Magnetic moments of Ba3ZnCrO6 (R-3c)

The starting structure is that of Sr3CoZnO6 (R-3c), with Co replaced by Cr, and Sr replaced by Ba.

Method
VASP relaxed the atoms and the lattice in PBE+U, with PBE PAW potentials (O, Cr_pv, Zn, Ba_sv_GW), a 520 eV cutoff, Gaussian smearing of 0.05 eV, U = 3.7 eV on Cr d and 3×3×3 k-points along the computed cell's own vectors. r2SCAN was run once at that geometry, with no U, from the same starting spins. Its potential for Cr has the 3p shell in the core. The spins are collinear and spin–orbit coupling is left out, so no moment has an orbital part. An atom's moment is the part within a sphere round it, so the atoms' moments needn't add up to the cell's. In a test, such moments on V to Ni lay typically 0.2 to 0.4 μB from measured ordered moments. In a test, a search of spin orders like the one below ended with antiparallel spins for three in four known antiferromagnets, and with parallel ones for seven in eight ferromagnets.

Computing times, on virtual CPUs of a shared Intel Xeon server
Method | k-points | Work | Runs | Total CPU time
PBE+U (VASP) | 3×3×3 | 1 cell of 22 atoms, relaxed | 4 | 53 min
r2SCAN (VASP) | 3×3×3 | 1 cell of 22 atoms, fixed geometry | 1 | 38 min
A total includes any relaxation, mostly from another method's geometry, and further runs for band edges, spin states, other properties or references, whose cells and meshes can differ.

A machine-learned potential finds that the relaxed structure, once disturbed, distorts and gains about 8 meV per atom or more. The PBE+U formation energy is against the pure elements, each relaxed by the same method but with no U on Cr. It includes the fitted corrections of Wang et al. (2021) that the Materials Project uses: −0.687 eV for each O and −1.999 eV for each Cr. In a test on known compounds, such values lay typically 0.05 eV per atom from measured enthalpies, and over 0.18 in one case of ten. It doesn't show whether the crystal is stable against other compounds.

Structure
The crystal is trigonal (R-3c). Its 22-atom cell in JSON:
{"lattice_angstrom": [[5.1188, 2.9554, 3.7388], [-5.1188, 2.9554, 3.7388], [0.0, -5.9107, 3.7388]], "species": ["O", "O", "O", "O", "O", "O", "O", "O", "O", "O", "O", "O", "Cr", "Cr", "Zn", "Zn", "Ba", "Ba", "Ba", "Ba", "Ba", "Ba"], "fractional": [[0.5359, 0.409, 0.2309], [0.2309, 0.5359, 0.409], [0.409, 0.2309, 0.5359], [0.0359, 0.7309, 0.909], [0.909, 0.0359, 0.7309], [0.7309, 0.909, 0.0359], [0.4641, 0.591, 0.7691], [0.7691, 0.4641, 0.591], [0.591, 0.7691, 0.4641], [0.9641, 0.2691, 0.091], [0.091, 0.9641, 0.2691], [0.2691, 0.091, 0.9641], [0.5, 0.5, 0.5], [0.0, 0.0, 0.0], [0.25, 0.25, 0.25], [0.75, 0.75, 0.75], [0.6105, 0.25, 0.8895], [0.8895, 0.6105, 0.25], [0.25, 0.8895, 0.6105], [0.1105, 0.3895, 0.75], [0.75, 0.1105, 0.3895], [0.3895, 0.75, 0.1105]]}

Spin moments in μB, in the same order of atoms:
PBE+U: −0.02 −0.02 −0.02 0.02 0.02 0.02 −0.02 −0.02 −0.02 0.02 0.02 0.02 2.04 −2.04 0.00 0.00 0.00 0.00 0.00 0.00 0.00 0.00
r2SCAN: −0.02 −0.02 −0.02 0.02 0.02 0.02 −0.02 −0.02 −0.02 0.02 0.02 0.02 2.08 −2.08 0.00 0.00 0.00 0.00 0.00 0.00 0.00 0.00

Results
Property | Method and value
Net spin moment of the 22-atom cell | PBE+U gives 0.00 μB, r2SCAN gives 0.00 μB
Formation energy | PBE+U gives −2.547 eV/atom
Volume | PBE+U gives 15.43 Å³ per atom

In PBE+U the state given has antiparallel spins that cancel, and a gap at the computed k-points. Its spins started with sizes of 4 μB on Cr. The crystal was first relaxed from a start with parallel spins, and one other pattern of signs was then tried at that geometry. That lay 2 meV per atom of Cr below the first state, so it was relaxed in its turn and is the one given. The first had parallel spins, with a net moment of 4.00 μB for this cell. So small a difference leaves the true order open. The relaxation kept the symmetry of the atoms and their starting spins. Any distortions of under 0.02 Å were then averaged out.